Relaxed structures: Ta7Si

In Ta7Si, every Ta atom was replaced by Cr, Nb or W. Each began in the structure of Ta7Si, and the atoms and the lattice relaxed within its symmetry.

Cr7Si (I4/mmm), relaxed in PBEsol (GPAW):
{"group": "I4/mmm", "cell": {"a": 3.993, "c": 11.237}, "sites": [["Cr", "2a", 0, 0, 0], ["Cr", "4e", 0, 0, 0.2542], ["Cr", "8g", 0, 0.5, 0.1282], ["Si", "2b", 0, 0, 0.5]]}

W7Si (Fmmm), relaxed in r2SCAN (VASP):
{"group": "Fmmm", "cell": {"a": 6.296, "b": 6.297, "c": 12.506}, "sites": [["Si", "4b", 0, 0, 0.5], ["W", "4a", 0, 0, 0], ["W", "8i", 0, 0, 0.2527], ["W", "16j", 0.25, 0.25, 0.125]]}

W7Si (started in Fmmm), relaxed in PBEsol (GPAW) (doubtful: it relaxed to a cell whose proportions differ from the given one's by over 8%):
{"group": "I4/mmm", "cell": {"a": 4.429, "c": 12.458}, "sites": [["Si", "2b", 0, 0, 0.5], ["W", "2a", 0, 0, 0], ["W", "4e", 0, 0, 0.2521], ["W", "8g", 0, 0.5, 0.125]]}

W7Si (I4/mmm), held on the lattice of Ta7Si, relaxed in r2SCAN (VASP):
{"group": "I4/mmm", "cell": {"a": 4.64, "c": 13.039}, "sites": [["Si", "2b", 0, 0, 0.5], ["W", "2a", 0, 0, 0], ["W", "4e", 0, 0, 0.2534], ["W", "8g", 0, 0.5, 0.1265]]}

W7Si (started in I4/mmm), held on the lattice of Ta7Si, relaxed in PBEsol (GPAW):
{"group": "Fmmm", "cell": {"a": 6.519, "b": 6.52, "c": 12.942}, "sites": [["Si", "4b", 0, 0, 0.5], ["W", "4a", 0, 0, 0], ["W", "8i", 0, 0, 0.2526], ["W", "16j", 0.25, 0.25, 0.1265]]}
